NaBaNb2O6 (P4/mmm)

The starting structure is a calculated one, made by putting other elements into a structure from the Materials Project or the Crystallography Open Database and relaxing it with the learned potential PET-OMat.

Structure relaxed by r2SCAN in a DFT program. Relaxed separately: the hybrid HSE06 and PBEsol.

Computing times, on virtual CPUs of a shared AMD EPYC server
Method | k-points | One run
r2SCAN | 5×5×8 | 27 s on 1 CPU
PBEsol | 5×5×8 | 17 s on 1 CPU
r2SCAN+SOC | 5×5×8 | 56 s on 1 CPU
HSE06 | 5×5×8 | 59 s on 4 CPUs
One run is the wall time to compute the 10-atom cell from scratch, at fixed geometry with those k-points, plus any analysis of its bands, orbitals and charges, which differs between methods.

The resistivity is only the part that phonons cause in a perfect, ordered crystal, by the Boltzmann equation with harmonic phonons and no thermal expansion. In tests, half of 74 compounds measured 1.1 to 2 times r2SCAN's value, or 1.2 to 2.1 times PBEsol's, in part from their defects. A quarter measured more, carbides often several times as much, and a few about a third less than was computed. Oxides are less sure: in IrO₂, both functionals give only about a quarter of a clean crystal's value. The mean over directions is the inverse of the mean conductivity, and is near a polycrystal's value. HSE06 tends to make a metal's bands too wide and its moments too large, so a GGA is often nearer to measurement.

data_NaBaNb2O6
_symmetry_space_group_name_H-M 'P4/mmm'
_symmetry_Int_Tables_number 123
_cell_length_a 5.693
_cell_length_b 5.693
_cell_length_c 4.038
_cell_angle_alpha 90
_cell_angle_beta 90
_cell_angle_gamma 90
loop_
_atom_site_label
_atom_site_fract_x
_atom_site_fract_y
_atom_site_fract_z
O1 0 0.5 0
O2 0.2514 0.2514 0.5
Na1 0 0 0
Nb1 0 0.5 0.5
Ba1 0.5 0.5 0

Method | Formation energy (eV/atom) | Volume per atom (Å³) | Resistivity from phonons at 300 K (mean over directions), in μΩ cm | Bulk modulus (GPa)
r2SCAN | −2.933 | 13.09 | 16.6 | n/a
HSE06 | −2.747 | 12.91 | n/a | n/a
PBEsol | −2.776 | 12.93 | 13.8 | 189

It has no band gap in r2SCAN, and the states at the Fermi level are mainly Nb d. It has none in HSE06 either.

At 0 K, r2SCAN finds no imaginary vibration in a supercell of 120 atoms.